Relaxed structures: Ta5Mo3

In Ta5Mo3, one Ta atom in 20 (site 1 of 4) was replaced by V, Zr or W. All runs used one cell of 32 atoms, in which the atoms and the lattice relaxed.

Ta5Mo3 (I4mm), relaxed in r2SCAN:
{"group": "I4mm", "cell": {"a": 4.554, "c": 13.117}, "sites": [["Mo", "2a", 0, 0, 0.2585], ["Mo", "4b", 0, 0.5, 0.3788], ["Ta", "2a", 0, 0, 0.5024], ["Ta", "2a", 0, 0, 0.7619], ["Ta", "2a", 0, 0, 0.9992], ["Ta", "4b", 0, 0.5, 0.1328]]}

Ta5Mo3 (I4mm), relaxed in PBEsol:
{"group": "I4mm", "cell": {"a": 4.529, "c": 12.992}, "sites": [["Mo", "2a", 0, 0, 0.2581], ["Mo", "4b", 0, 0.5, 0.379], ["Ta", "2a", 0, 0, 0.0001], ["Ta", "2a", 0, 0, 0.5025], ["Ta", "2a", 0, 0, 0.7612], ["Ta", "4b", 0, 0.5, 0.1326]]}

V substituting for Ta (site 1 of 4) in Ta5Mo3 (I4mm), 1 in 20, relaxed in r2SCAN:
{"group": "I4mm", "cell": {"a": 6.426, "c": 26.145}, "sites": [["Mo", "2a", 0, 0, 0.3713], ["Mo", "2a", 0, 0, 0.8711], ["Mo", "4b", 0, 0.5, 0.1203], ["Mo", "8c", 0.2477, 0.2477, 0.0596], ["Mo", "8c", 0.2498, 0.2498, 0.311], ["Ta", "2a", 0, 0, 0.1181], ["Ta", "2a", 0, 0, 0.2487], ["Ta", "2a", 0, 0, 0.5001], ["Ta", "2a", 0, 0, 0.6185], ["Ta", "2a", 0, 0, 0.7488], ["Ta", "4b", 0, 0.5, 0.2504], ["Ta", "4b", 0, 0.5, 0.3697], ["Ta", "4b", 0, 0.5, 0.4989], ["Ta", "8c", 0.2467, 0.2467, 0.9347], ["Ta", "8c", 0.25, 0.25, 0.1832], ["V", "2a", 0, 0, 0.0007]]}

V substituting for Ta (site 1 of 4) in Ta5Mo3 (I4mm), 1 in 20, relaxed in PBEsol:
{"group": "I4mm", "cell": {"a": 6.39, "c": 25.909}, "sites": [["Mo", "2a", 0, 0, 0.3715], ["Mo", "2a", 0, 0, 0.8713], ["Mo", "4b", 0, 0.5, 0.1205], ["Mo", "8c", 0.2477, 0.2477, 0.0595], ["Mo", "8c", 0.2498, 0.2498, 0.3109], ["Ta", "2a", 0, 0, 0.1183], ["Ta", "2a", 0, 0, 0.2487], ["Ta", "2a", 0, 0, 0.4997], ["Ta", "2a", 0, 0, 0.6188], ["Ta", "2a", 0, 0, 0.7488], ["Ta", "4b", 0, 0.5, 0.25], ["Ta", "4b", 0, 0.5, 0.3699], ["Ta", "4b", 0, 0.5, 0.4989], ["Ta", "8c", 0.2469, 0.2469, 0.9348], ["Ta", "8c", 0.25, 0.25, 0.1832], ["V", "2a", 0, 0, 0.0002]]}

Zr substituting for Ta (site 1 of 4) in Ta5Mo3 (I4mm), 1 in 20, relaxed in r2SCAN:
{"group": "I4mm", "cell": {"a": 6.45, "c": 26.325}, "sites": [["Mo", "2a", 0, 0, 0.3702], ["Mo", "2a", 0, 0, 0.8701], ["Mo", "4b", 0, 0.5, 0.1211], ["Mo", "8c", 0.2476, 0.2476, 0.5617], ["Mo", "8c", 0.2499, 0.2499, 0.8102], ["Ta", "2a", 0, 0, 0.1198], ["Ta", "2a", 0, 0, 0.2488], ["Ta", "2a", 0, 0, 0.5003], ["Ta", "2a", 0, 0, 0.6193], ["Ta", "2a", 0, 0, 0.7488], ["Ta", "4b", 0, 0.5, 0.2503], ["Ta", "4b", 0, 0.5, 0.3686], ["Ta", "4b", 0, 0.5, 0.4989], ["Ta", "8c", 0.2475, 0.2475, 0.4326], ["Ta", "8c", 0.2499, 0.2499, 0.1839], ["Zr", "2a", 0, 0, 0.0007]]}

Zr substituting for Ta (site 1 of 4) in Ta5Mo3 (I4mm), 1 in 20, relaxed in PBEsol:
{"group": "I4mm", "cell": {"a": 6.412, "c": 26.077}, "sites": [["Mo", "2a", 0, 0, 0.3705], ["Mo", "2a", 0, 0, 0.8702], ["Mo", "4b", 0, 0.5, 0.1212], ["Mo", "8c", 0.2478, 0.2478, 0.5615], ["Mo", "8c", 0.2499, 0.2499, 0.8102], ["Ta", "2a", 0, 0, 0.12], ["Ta", "2a", 0, 0, 0.2488], ["Ta", "2a", 0, 0, 0.4999], ["Ta", "2a", 0, 0, 0.6196], ["Ta", "2a", 0, 0, 0.7488], ["Ta", "4b", 0, 0.5, 0.2499], ["Ta", "4b", 0, 0.5, 0.369], ["Ta", "4b", 0, 0.5, 0.4989], ["Ta", "8c", 0.2477, 0.2477, 0.4328], ["Ta", "8c", 0.2499, 0.2499, 0.184], ["Zr", "2a", 0, 0, 0.0003]]}

W substituting for Ta (site 1 of 4) in Ta5Mo3 (I4mm), 1 in 20, relaxed in r2SCAN:
{"group": "I4mm", "cell": {"a": 6.436, "c": 26.148}, "sites": [["Mo", "2a", 0, 0, 0.3713], ["Mo", "2a", 0, 0, 0.8709], ["Mo", "4b", 0, 0.5, 0.1205], ["Mo", "8c", 0.2482, 0.2482, 0.0598], ["Mo", "8c", 0.2499, 0.2499, 0.3109], ["Ta", "2a", 0, 0, 0.1188], ["Ta", "2a", 0, 0, 0.2489], ["Ta", "2a", 0, 0, 0.5005], ["Ta", "2a", 0, 0, 0.6191], ["Ta", "2a", 0, 0, 0.7487], ["Ta", "4b", 0, 0.5, 0.2504], ["Ta", "4b", 0, 0.5, 0.3696], ["Ta", "4b", 0, 0.5, 0.4988], ["Ta", "8c", 0.248, 0.248, 0.9344], ["Ta", "8c", 0.2499, 0.2499, 0.6833], ["W", "2a", 0, 0, 0.9993]]}

W substituting for Ta (site 1 of 4) in Ta5Mo3 (I4mm), 1 in 20, relaxed in PBEsol:
{"group": "I4mm", "cell": {"a": 6.4, "c": 25.922}, "sites": [["Mo", "2a", 0, 0, 0.3714], ["Mo", "2a", 0, 0, 0.871], ["Mo", "4b", 0, 0.5, 0.1207], ["Mo", "8c", 0.2484, 0.2484, 0.0598], ["Mo", "8c", 0.2499, 0.2499, 0.3108], ["Ta", "2a", 0, 0, 0.1191], ["Ta", "2a", 0, 0, 0.2489], ["Ta", "2a", 0, 0, 0.5], ["Ta", "2a", 0, 0, 0.6194], ["Ta", "2a", 0, 0, 0.7487], ["Ta", "4b", 0, 0.5, 0.25], ["Ta", "4b", 0, 0.5, 0.3698], ["Ta", "4b", 0, 0.5, 0.4988], ["Ta", "8c", 0.2482, 0.2482, 0.9344], ["Ta", "8c", 0.2499, 0.2499, 0.6834], ["W", "2a", 0, 0, 0.9991]]}
